Relaxed structures: LiCaIrH6

In LiCaIrH6, one Li atom in 4 was replaced by Na, Zn or Cd. All runs used one cell of 36 atoms, in which the atoms and the lattice relaxed.

LiCaIrH6 (F-43m), relaxed in PBE (VASP):
{"group": "F-43m", "cell": {"a": 7.028}, "sites": [["Ca", "4d", 0.25, 0.25, 0.75], ["H", "24f", 0, 0, 0.2387], ["Ir", "4a", 0, 0, 0], ["Li", "4c", 0.25, 0.25, 0.25]]}

Na substituting for Li in LiCaIrH6 (F-43m), 1 in 4, relaxed in PBE (VASP):
{"group": "P-43m", "cell": {"a": 7.078}, "sites": [["Ca", "1b", 0.5, 0.5, 0.5], ["Ca", "3d", 0, 0, 0.5], ["H", "12i", 0.0157, 0.2553, 0.7447], ["H", "12i", 0.2518, 0.2518, 0.5101], ["Ir", "4e", 0.2532, 0.2532, 0.7468], ["Li", "3c", 0, 0.5, 0.5], ["Na", "1a", 0, 0, 0]]}

Zn substituting for Li in LiCaIrH6 (F-43m), 1 in 4, spin-polarized, relaxed in PBE (VASP):
{"group": "R3", "cell": {"a": 9.89, "c": 12.471}, "sites": [["Ca", "3a", 0, 0, 0.7638], ["Ca", "9b", 0.1701, 0.3509, 0.0788], ["H", "9b", 0.0022, 0.7529, 0.2456], ["H", "9b", 0.0041, 0.7445, 0.7579], ["H", "9b", 0.0157, 0.2592, 0.7562], ["H", "9b", 0.0784, 0.9167, 0.4449], ["H", "9b", 0.0891, 0.4171, 0.9097], ["H", "9b", 0.0893, 0.9017, 0.9118], ["H", "9b", 0.1619, 0.0776, 0.5971], ["H", "9b", 0.1762, 0.0922, 0.0696], ["Ir", "3a", 0, 0, 0.5219], ["Ir", "9b", 0.1683, 0.8219, 0.8323], ["Li", "9b", 0.0199, 0.5283, 0.2596], ["Zn", "3a", 0, 0, 0.1694]]}

Cd substituting for Li in LiCaIrH6 (F-43m), 1 in 4, spin-polarized, relaxed in PBE (VASP):
{"group": "P-43m", "cell": {"a": 7.05}, "sites": [["Ca", "1b", 0.5, 0.5, 0.5], ["Ca", "3d", 0, 0, 0.5], ["Cd", "1a", 0, 0, 0], ["H", "12i", 0.0109, 0.2629, 0.7371], ["H", "12i", 0.2505, 0.2505, 0.5116], ["Ir", "4e", 0.2501, 0.2501, 0.7499], ["Li", "3c", 0, 0.5, 0.5]]}
